Magnetic moments of Sm2Co15Zn2 (R-3m)

The starting structure is that of Ce2Co15Al2 (R-3m), with Ce replaced by Sm, and Al replaced by Zn.

Method
VASP relaxed the atoms and the lattice in PBE, with PBE PAW potentials (Co, Zn, Sm_3), a 520 eV cutoff, Gaussian smearing of 0.1 eV and 4×4×4 k-points along the computed cell's own vectors. The spins are collinear and spin–orbit coupling is left out, so no moment has an orbital part. An atom's moment is the part within a sphere round it, so the atoms' moments needn't add up to the cell's. In a test, such moments on V to Ni lay typically 0.2 to 0.4 μB from measured ordered moments.

Computing times, on virtual CPUs of a shared server
Method | k-points | Work | Runs | Total CPU time
PBE (VASP) | 4×4×4 | 1 cell of 19 atoms, relaxed | 2 | 42 min
A total includes any relaxation, mostly from another method's geometry, and further runs for band edges, spin states, other properties or references, whose cells and meshes can differ.

The 4f electrons of Sm are frozen in the core, as in Sm³⁺, so no computed moment includes theirs. By Hund's rules the free ion has 0.71 μB, from spin and orbit together, and a crystal's field can lower that. The PBE formation energy is against the pure elements, each relaxed by the same method, and has no fitted corrections. In a test on known compounds, such values lay typically 0.05 eV per atom from measured enthalpies, and over 0.18 in one case of ten. It doesn't show whether the crystal is stable against other compounds.

Structure
The crystal is trigonal, R-3m (No. 166, hexagonal axes), with a = 8.420 Å, c = 12.139 Å. These and the sites are of the conventional cell, and the computed one has 19 atoms.

Element | Site | Position | Spin moment in PBE, without the 4f electrons of Sm (μB)
Co | 18f | 0, 0.2877, 0 | 1.52
Co | 18h | 0.0004, 0.5002, 0.1513 | 1.42
Co | 9d | 0, 1/2, 1/2 | 1.48
Zn | 6c | 0, 0, 0.1024 | −0.06
Sm | 6c | 0, 0, 0.3483 | −0.23

Results
Property | Method and value
Net spin moment of the 19-atom cell, without the 4f electrons of Sm | PBE gives 20.74 μB
Formation energy | PBE gives −0.068 eV/atom
Volume | PBE gives 13.07 Å³ per atom

In PBE the state given has parallel spins, and no gap or one of under 0.1 eV. Its spins started with sizes of 2.5 μB on Co. The crystal was relaxed from a start with parallel spins. No other order was tried, so the true one is left open. The relaxation kept the symmetry of the atoms and their starting spins. Any distortions of under 0.02 Å were then averaged out.